Relaxed structures: Cu3N

In Cu3N, every N atom was replaced by P or As. Each began in the structure of Cu3N, and the atoms and the lattice relaxed within its symmetry.

Cu3N (Pm-3m), relaxed in HSE06 (our DFT code):
{"group": "Pm-3m", "cell": {"a": 3.818}, "sites": [["Cu", "3c", 0, 0.5, 0.5], ["N", "1b", 0.5, 0.5, 0.5]]}

Cu3N (Pm-3m), relaxed in PBEsol+D3(BJ) (VASP):
{"group": "Pm-3m", "cell": {"a": 3.735}, "sites": [["Cu", "3c", 0, 0.5, 0.5], ["N", "1b", 0.5, 0.5, 0.5]]}

Cu3N (Pm-3m), relaxed in r2SCAN+D3(BJ) (VASP):
{"group": "Pm-3m", "cell": {"a": 3.776}, "sites": [["Cu", "3c", 0, 0.5, 0.5], ["N", "1b", 0.5, 0.5, 0.5]]}

Cu3N (Pm-3m), relaxed in r2SCAN-L (VASP):
{"group": "Pm-3m", "cell": {"a": 3.817}, "sites": [["Cu", "3c", 0, 0.5, 0.5], ["N", "1b", 0.5, 0.5, 0.5]]}

Cu3N (Pm-3m), relaxed in B3LYP (our DFT code):
{"group": "Pm-3m", "cell": {"a": 3.867}, "sites": [["Cu", "3c", 0, 0.5, 0.5], ["N", "1b", 0.5, 0.5, 0.5]]}

Cu3N (Pm-3m), relaxed in LDA (CP2K):
{"group": "Pm-3m", "cell": {"a": 3.749}, "sites": [["Cu", "3c", 0, 0.5, 0.5], ["N", "1b", 0.5, 0.5, 0.5]]}

Cu3P (Pm-3m), unstable to distortion according to a learned potential, relaxed in HSE06 (our DFT code):
{"group": "Pm-3m", "cell": {"a": 4.406}, "sites": [["Cu", "3c", 0, 0.5, 0.5], ["P", "1b", 0.5, 0.5, 0.5]]}

Cu3P (Pm-3m), unstable to distortion according to a learned potential, relaxed in PBEsol (our DFT code):
{"group": "Pm-3m", "cell": {"a": 4.317}, "sites": [["Cu", "3c", 0, 0.5, 0.5], ["P", "1b", 0.5, 0.5, 0.5]]}

Cu3P (Pm-3m), unstable to distortion according to a learned potential, relaxed in r2SCAN (our DFT code):
{"group": "Pm-3m", "cell": {"a": 4.341}, "sites": [["Cu", "3c", 0, 0.5, 0.5], ["P", "1b", 0.5, 0.5, 0.5]]}

Cu3P (Pm-3m), unstable to distortion according to a learned potential, relaxed in PBEsol+D3(BJ) (VASP):
{"group": "Pm-3m", "cell": {"a": 4.273}, "sites": [["Cu", "3c", 0, 0.5, 0.5], ["P", "1b", 0.5, 0.5, 0.5]]}

Cu3P (Pm-3m), unstable to distortion according to a learned potential, relaxed in r2SCAN+D3(BJ) (VASP):
{"group": "Pm-3m", "cell": {"a": 4.315}, "sites": [["Cu", "3c", 0, 0.5, 0.5], ["P", "1b", 0.5, 0.5, 0.5]]}

Cu3P (Pm-3m), unstable to distortion according to a learned potential, relaxed in r2SCAN-L (VASP):
{"group": "Pm-3m", "cell": {"a": 4.371}, "sites": [["Cu", "3c", 0, 0.5, 0.5], ["P", "1b", 0.5, 0.5, 0.5]]}

Cu3P (Pm-3m), unstable to distortion according to a learned potential, relaxed in LDA (CP2K):
{"group": "Pm-3m", "cell": {"a": 4.288}, "sites": [["Cu", "3c", 0, 0.5, 0.5], ["P", "1b", 0.5, 0.5, 0.5]]}

Cu3As (Pm-3m), unstable to distortion according to a learned potential, relaxed in HSE06 (our DFT code):
{"group": "Pm-3m", "cell": {"a": 4.593}, "sites": [["As", "1b", 0.5, 0.5, 0.5], ["Cu", "3c", 0, 0.5, 0.5]]}

Cu3As (Pm-3m), unstable to distortion according to a learned potential, relaxed in PBEsol (our DFT code):
{"group": "Pm-3m", "cell": {"a": 4.505}, "sites": [["As", "1b", 0.5, 0.5, 0.5], ["Cu", "3c", 0, 0.5, 0.5]]}

Cu3As (Pm-3m), unstable to distortion according to a learned potential, relaxed in PBEsol+D3(BJ) (VASP):
{"group": "Pm-3m", "cell": {"a": 4.461}, "sites": [["As", "1b", 0.5, 0.5, 0.5], ["Cu", "3c", 0, 0.5, 0.5]]}

Cu3As (Pm-3m), unstable to distortion according to a learned potential, relaxed in r2SCAN+D3(BJ) (VASP):
{"group": "Pm-3m", "cell": {"a": 4.507}, "sites": [["As", "1b", 0.5, 0.5, 0.5], ["Cu", "3c", 0, 0.5, 0.5]]}

Cu3As (Pm-3m), unstable to distortion according to a learned potential, relaxed in r2SCAN-L (VASP):
{"group": "Pm-3m", "cell": {"a": 4.561}, "sites": [["As", "1b", 0.5, 0.5, 0.5], ["Cu", "3c", 0, 0.5, 0.5]]}

Cu3As (Pm-3m), unstable to distortion according to a learned potential, relaxed in B3LYP (our DFT code):
{"group": "Pm-3m", "cell": {"a": 4.653}, "sites": [["As", "1b", 0.5, 0.5, 0.5], ["Cu", "3c", 0, 0.5, 0.5]]}

Cu3As (Pm-3m), unstable to distortion according to a learned potential, relaxed in LDA (CP2K):
{"group": "Pm-3m", "cell": {"a": 4.481}, "sites": [["As", "1b", 0.5, 0.5, 0.5], ["Cu", "3c", 0, 0.5, 0.5]]}
